Relaxed structures: HfMn3Fe3SiGe5

Biaxial strain was applied to HfMn3Fe3SiGe5 in the (100) plane. Positive strain is tensile. Indices refer to the conventional cell of the ordered crystal (P2). The atoms and the rest of the lattice relaxed, so that the only stress is the imposed one.

HfMn3Fe3SiGe5 (P2), -1.6% biaxial strain in the (100) plane, spin-polarized, relaxed in PBEsol:
{"group": "P2", "cell": {"a": 4.881, "b": 7.832, "c": 4.961, "beta": 118.92}, "sites": [["Fe", "1c", 0.5, 0.2476, 0], ["Fe", "1d", 0.5, 0.2494, 0.5], ["Fe", "1d", 0.5, 0.749, 0.5], ["Ge", "1a", 0, 0.3457, 0], ["Ge", "2e", 0.3351, 0.4998, 0.6704], ["Ge", "2e", 0.3354, 0.9997, 0.6666], ["Hf", "1a", 0, 0.9994, 0], ["Mn", "1b", 0, 0.2486, 0.5], ["Mn", "1b", 0, 0.7502, 0.5], ["Mn", "1c", 0.5, 0.7507, 0], ["Si", "1a", 0, 0.6604, 0]]}

HfMn3Fe3SiGe5 (P2), -0.8% biaxial strain in the (100) plane, spin-polarized, relaxed in PBEsol:
{"group": "P2", "cell": {"a": 4.92, "b": 7.895, "c": 4.95, "beta": 119.22}, "sites": [["Fe", "1c", 0.5, 0.248, 0], ["Fe", "1d", 0.5, 0.2492, 0.5], ["Fe", "1d", 0.5, 0.749, 0.5], ["Ge", "1a", 0, 0.3456, 0], ["Ge", "2e", 0.334, 0.4999, 0.6691], ["Ge", "2e", 0.3356, 0.9995, 0.667], ["Hf", "1a", 0, 0.9994, 0], ["Mn", "1b", 0, 0.2483, 0.5], ["Mn", "1b", 0, 0.7505, 0.5], ["Mn", "1c", 0.5, 0.7502, 0], ["Si", "1a", 0, 0.6609, 0]]}

HfMn3Fe3SiGe5 (P2), +0.8% biaxial strain in the (100) plane, spin-polarized, relaxed in PBEsol:
{"group": "P2", "cell": {"a": 4.934, "b": 8.023, "c": 4.981, "beta": 119.44}, "sites": [["Fe", "1b", 0, 0.2489, 0.5], ["Fe", "1b", 0, 0.7491, 0.5], ["Fe", "1d", 0.5, 0.2486, 0.5], ["Ge", "1a", 0, 0.3451, 0], ["Ge", "2e", 0.3317, 0.9992, 0.6636], ["Ge", "2e", 0.3344, 0.5003, 0.6674], ["Hf", "1a", 0, 0.9992, 0], ["Mn", "1c", 0.5, 0.248, 0], ["Mn", "1c", 0.5, 0.7508, 0], ["Mn", "1d", 0.5, 0.7495, 0.5], ["Si", "1a", 0, 0.6618, 0]]}

HfMn3Fe3SiGe5 (P2), +1.6% biaxial strain in the (100) plane, spin-polarized, relaxed in PBEsol:
{"group": "P2", "cell": {"a": 4.928, "b": 8.086, "c": 4.977, "beta": 118.83}, "sites": [["Fe", "1b", 0, 0.2488, 0.5], ["Fe", "1b", 0, 0.7492, 0.5], ["Fe", "1d", 0.5, 0.2488, 0.5], ["Ge", "1a", 0, 0.3447, 0], ["Ge", "2e", 0.3319, 0.9991, 0.6631], ["Ge", "2e", 0.334, 0.5004, 0.6677], ["Hf", "1a", 0, 0.9991, 0], ["Mn", "1c", 0.5, 0.2479, 0], ["Mn", "1c", 0.5, 0.7509, 0], ["Mn", "1d", 0.5, 0.7491, 0.5], ["Si", "1a", 0, 0.6624, 0]]}

HfMn3Fe3SiGe5 (P2), +1.6% biaxial strain in the (100) plane, other dimensions held, spin-polarized, relaxed in PBEsol:
{"group": "P2", "cell": {"a": 4.96, "b": 8.086, "c": 5.007, "beta": 119.26}, "sites": [["Fe", "1b", 0, 0.2489, 0.5], ["Fe", "1b", 0, 0.7491, 0.5], ["Fe", "1d", 0.5, 0.2486, 0.5], ["Ge", "1a", 0, 0.3446, 0], ["Ge", "2e", 0.3315, 0.9991, 0.6631], ["Ge", "2e", 0.3339, 0.5004, 0.6666], ["Hf", "1a", 0, 0.9991, 0], ["Mn", "1c", 0.5, 0.2482, 0], ["Mn", "1c", 0.5, 0.7506, 0], ["Mn", "1d", 0.5, 0.7492, 0.5], ["Si", "1a", 0, 0.6626, 0]]}
